Crystal record: Hf3TiVN5 (Imm2)

The starting structure is that of HfN (Fm-3m), with 1/5 of the Hf replaced by V and 1/5 of the Hf replaced by Ti in one ordered arrangement.

How was it computed?
Structure relaxed by PBE in the program VASP. Relaxed separately: the machine-learned potential PET-MAD-S 1.6.

Computing times, on virtual CPUs of a shared server
Method | k-points | One run
PBE (VASP) | 11×11×11 | 4.5 min on 8 CPUs
PET-MAD-S 1.6 | n/a | under 1 s on 1 CPU
One run is the wall time to compute the 10-atom cell from scratch, at fixed geometry with those k-points, plus any analysis of its bands, orbitals and charges, which differs between methods.

The properties listed below are for a state without spin. A further run found that under PBE a magnetic state lies lower, so the missing moment comes from the set-up and isn't that functional's prediction. The density of states is a broadened average over interpolated bands, and can be 20% or more from the value at the Fermi level itself.

Where are the atoms?
data_Hf3TiVN5
_symmetry_space_group_name_H-M 'Imm2'
_symmetry_Int_Tables_number 44
_cell_length_a 3.132
_cell_length_b 4.424
_cell_length_c 15.606
_cell_angle_alpha 90
_cell_angle_beta 90
_cell_angle_gamma 90
loop_
_atom_site_label
_atom_site_fract_x
_atom_site_fract_y
_atom_site_fract_z
N1 0 0.5 0.0002
N2 0.5 0 0.0998
N3 0 0.5 0.1994
N4 0.5 0 0.2981
N5 0 0.5 0.4024
Ti1 0 0 0.197
V1 0 0 0.0025
Hf1 0 0 0.5986
Hf2 0 0 0.799
Hf3 0 0 0.403

What does the calculation predict?
Formation energy (eV/atom): PBE gives −1.567, PET-MAD-S 1.6 gives −1.774
Volume per atom (Å³): PBE gives 10.81, PET-MAD-S 1.6 gives 10.72
Density of states at E_F (states/eV per atom): PBE gives 0.56

It has no band gap in PBE, and the states at the Fermi level are mainly V d and Ti d.

What is known of its stability?
At 0 K, PET-MAD-S 1.6 finds it unstable, with imaginary vibration at the zone centre (down to 38i cm⁻¹).